MnSnF6 (Fm-3m)

MnSnF6 was modelled from MnTiF6 (Fm-3m) by replacing Ti by Sn.

Method
Structure relaxed by HSE06 in our DFT code. Relaxed separately: r2SCAN (our DFT code).

Computing times, on virtual CPUs of a shared AMD EPYC server
Method | k-points | One run
HSE06 (our DFT code) | 5×5×5 | 28 s on 4 CPUs
r2SCAN (our DFT code) | 5×5×5 | 21 s on 1 CPU
r2SCAN+SOC (VASP) | 5×5×5 | not given
TPSS (VASP) | 5×5×5 | not given
MGGAC (VASP) | 5×5×5 | not given
DD-r2SCANH (our DFT code) | 3×3×3 | 69 s on 1 CPU
PBEsol+DMFT (w2dynamics) | 12×12×12 | not given
One run is the wall time to compute the 8-atom cell from scratch, at fixed geometry with those k-points, plus any analysis of its bands, orbitals and charges, which differs between methods. One run of DD-r2SCANH (our DFT code) leaves out the run for its permittivity. DMFT's k-points and times are for primitive cells, which can have fewer atoms, and one run covers its bands and all the iterations of its loop.

A machine-learned potential finds that this structure, once disturbed, distorts and gains at least 6 meV per atom. The formation energy's elemental references include antiferromagnetic fcc Mn. Bulk MnSnF6 was computed with parallel spins. At its relaxed geometry under PBEsol, the lower of two antiparallel starts ends about 35 meV per magnetic atom lower, so the moment, gap and stability given are not the ground state's.

Structure
The crystal is cubic (Fm-3m). Its primitive cell in JSON:
{"lattice_angstrom": [[4.0791, 2.8843, 2.8843], [4.0791, 2.8843, -2.8843], [0.0, 5.7687, 0.0]], "species": ["F", "F", "F", "F", "F", "F", "Sn", "Mn"], "fractional": [[0.7412, 0.2588, 0.2588], [0.2588, 0.7412, 0.7412], [0.2588, 0.7412, 0.2588], [0.7412, 0.2588, 0.7412], [0.2588, 0.2588, 0.7412], [0.7412, 0.7412, 0.2588], [0.5, 0.5, 0.5], [0.0, 0.0, 0.0]]}

Properties
Band gap (eV): HSE06 gives 3.86, r2SCAN gives 1.91
Formation energy (eV/atom): HSE06 gives −2.753, r2SCAN gives −2.812
Spin moment per atom (μB): HSE06 gives 0.62, r2SCAN gives 0.62
Volume per atom (Å³): HSE06 gives 16.97, r2SCAN gives 16.77

In GPAW, PBEsol gives a band gap of 0.66 eV (while in our DFT code it gives 0.79 eV). The hybrid DD-r2SCANH in our DFT code disagrees on the band gap, giving 7.30 eV. Local-orbital AM05 in the program SIESTA disagrees on the band gap, giving 0.70 eV. Dynamical mean-field theory (PBEsol+DMFT in w2dynamics; U = 6.8 eV and J = 0.76 eV on Mn d; a static U of 12 eV on F p) describes the paramagnet at 600 K. Such results depend on U and J, and a gap is typically 0.6 eV off. The paramagnet is an insulator, whose states are 85% Mn d just below the gap and 0% just above. It has a gap of about 4.5 eV and unscreened d moments of up to 4.9 μB.

Experiment
A sample of this composition has been made, with a cell that fits R-3 (Hoppe et al., 1972).

Stability
At 0 K, HSE06 finds it unstable in this magnetic order.